Relaxed structures: NaSeO4

In NaSeO4, every Na atom was replaced by Li or K. Each began in the structure of NaSeO4, and the atoms and the lattice relaxed within its symmetry.

NaSeO4 (P-1), relaxed in optB88-vdW (SIESTA) (doubtful: it relaxed to a cell whose proportions differ from the given one's by over 8%):
{"group": "P-1", "cell": {"a": 4.846, "b": 5.681, "c": 6.535, "alpha": 101.13, "beta": 104.97, "gamma": 94.93}, "sites": [["Na", "2i", 0.0774, 0.3031, 0.227], ["O", "2i", 0.1991, 0.3908, 0.609], ["O", "2i", 0.2144, 0.0803, 0.9144], ["O", "2i", 0.2764, 0.6191, 0.089], ["O", "2i", 0.4469, 0.9475, 0.5822], ["Se", "2i", 0.3886, 0.2319, 0.7762]]}

LiSeO4 (P-1), relaxed in r2SCAN (VASP):
{"group": "P-1", "cell": {"a": 5.095, "b": 5.624, "c": 5.742, "alpha": 94.39, "beta": 104.32, "gamma": 109.63}, "sites": [["Li", "2i", 0.0483, 0.1324, 0.2722], ["O", "2i", 0.1926, 0.8961, 0.0887], ["O", "2i", 0.2157, 0.513, 0.3557], ["O", "2i", 0.288, 0.0813, 0.6103], ["O", "2i", 0.4192, 0.5822, 0.9536], ["Se", "2i", 0.3817, 0.737, 0.2256]]}

KSeO4 (P-1), relaxed in optB88-vdW (SIESTA) (doubtful: it relaxed to a cell whose proportions differ from the given one's by over 8%):
{"group": "P-1", "cell": {"a": 5.056, "b": 5.786, "c": 7.334, "alpha": 107.01, "beta": 108.39, "gamma": 90.92}, "sites": [["K", "2i", 0.164, 0.3088, 0.2404], ["O", "2i", 0.2063, 0.0735, 0.861], ["O", "2i", 0.227, 0.4138, 0.6367], ["O", "2i", 0.2816, 0.6591, 0.0871], ["O", "2i", 0.4177, 0.9446, 0.5492], ["Se", "2i", 0.385, 0.2258, 0.7657]]}
